Relaxed structures: Sc3AlN4

A uniaxial stress strained Sc3AlN4 along [11-20]. Positive strain is tensile. Indices refer to the conventional cell of the ordered crystal (R-3m). On the cubic axes of the simpler crystal in which Al and Sc aren't told apart, [11-20] is of the type <110>. The atoms and the rest of the lattice relaxed, so that the only stress is the imposed one.

Sc3AlN4 (R-3m), -2% uniaxial strain along [11-20], relaxed in PBEsol (VASP):
{"group": "C2/m", "cell": {"a": 5.398, "b": 3.038, "c": 10.252, "beta": 99.82}, "sites": [["Al", "2d", 0, 0.5, 0.5], ["N", "4i", 0.1251, 0, 0.3886], ["N", "4i", 0.1251, 0.5, 0.8705], ["Sc", "2a", 0, 0, 0], ["Sc", "4i", 0.25, 0.5, 0.2592]]}

Sc3AlN4 (R-3m), -1% uniaxial strain along [11-20], relaxed in PBEsol (VASP):
{"group": "C2/m", "cell": {"a": 5.384, "b": 3.069, "c": 10.239, "beta": 99.94}, "sites": [["Al", "2d", 0, 0.5, 0.5], ["N", "4i", 0.1243, 0.5, 0.8705], ["N", "4i", 0.1273, 0, 0.3885], ["Sc", "2a", 0, 0, 0], ["Sc", "4i", 0.2485, 0, 0.7408]]}

Sc3AlN4 (R-3m), +1% uniaxial strain along [11-20], relaxed in PBEsol (VASP):
{"group": "C2/m", "cell": {"a": 5.356, "b": 3.131, "c": 10.216, "beta": 100.23}, "sites": [["Al", "2d", 0, 0.5, 0.5], ["N", "4i", 0.1227, 0.5, 0.8705], ["N", "4i", 0.1317, 0, 0.3883], ["Sc", "2a", 0, 0, 0], ["Sc", "4i", 0.2454, 0, 0.7408]]}

Sc3AlN4 (R-3m), +2% uniaxial strain along [11-20], relaxed in PBEsol (VASP):
{"group": "C2/m", "cell": {"a": 5.342, "b": 3.162, "c": 10.207, "beta": 100.38}, "sites": [["Al", "2d", 0, 0.5, 0.5], ["N", "4i", 0.1219, 0.5, 0.8706], ["N", "4i", 0.1339, 0, 0.3882], ["Sc", "2a", 0, 0, 0], ["Sc", "4i", 0.2438, 0, 0.7409]]}

Sc3AlN4 (R-3m), +2% uniaxial strain along [11-20], other dimensions held, relaxed in PBEsol (VASP):
{"group": "C2/m", "cell": {"a": 5.37, "b": 3.162, "c": 10.227, "beta": 100.08}, "sites": [["Al", "2d", 0, 0.5, 0.5], ["N", "4i", 0.1223, 0.5, 0.8706], ["N", "4i", 0.1325, 0, 0.3881], ["Sc", "2a", 0, 0, 0], ["Sc", "4i", 0.2449, 0, 0.7409]]}
